Computed properties of SrHfBr2 (P-3m1)

SrHfBr2 was built from SrZrI2 (P-3m1; itself made from LaI by substitution) by replacing Zr by Hf, then replacing I by Br.

Method
The geometry is from PBEsol (VASP, 450 eV cutoff) under symmetry constraints. Values from the machine-learned potential PET-MAD-S 1.6 follow a separate relaxation.

Computing times, on virtual CPUs of a shared server
Method | k-points | One run
PBEsol (VASP) | 12×12×4 | 59 s on 1 CPU
revTPSS (VASP) | 12×12×4 | 4.6 min on 1 CPU
PET-MAD-S 1.6 | n/a | under 1 s on 1 CPU
One run is the wall time to compute the 4-atom cell from scratch, at fixed geometry with those k-points, plus any analysis of its bands, orbitals and charges, which differs between methods.

A machine-learned potential finds that this structure, once disturbed, distorts and gains at least 153 meV per atom. The density of states is a broadened average over interpolated bands, and can be 20% or more from the value at the Fermi level itself. The formation energy's elemental references include the Br2 molecule. The Fermi velocity is from interpolated bands, which at times puts it 10 to 20% too low.

Structure
Trigonal, P-3m1 (No. 164), with a = 3.471 Å, c = 9.038 Å
Sr 1b (0, 0, 1/2)
Hf 1a (0, 0, 0)
Br 2d (1/3, 2/3, 0.218)

Stability
At 0 K, PET-MAD-S 1.6 finds it unstable, with imaginary vibration in a supercell of 64 atoms (down to 72i cm⁻¹).

Properties
Property | Method and value
Formation energy (eV/atom) | PBEsol gives −0.811, PET-MAD-S 1.6 gives −0.806
Volume per atom (Å³) | PBEsol gives 23.57, PET-MAD-S 1.6 gives 24.78
Bulk modulus (GPa) | PET-MAD-S 1.6 gives 36
Density of states at E_F (states/eV per atom) | PBEsol gives 0.46
Mean Fermi velocity (10⁵ m/s) | PBEsol gives 3.1

It has no band gap in PBEsol.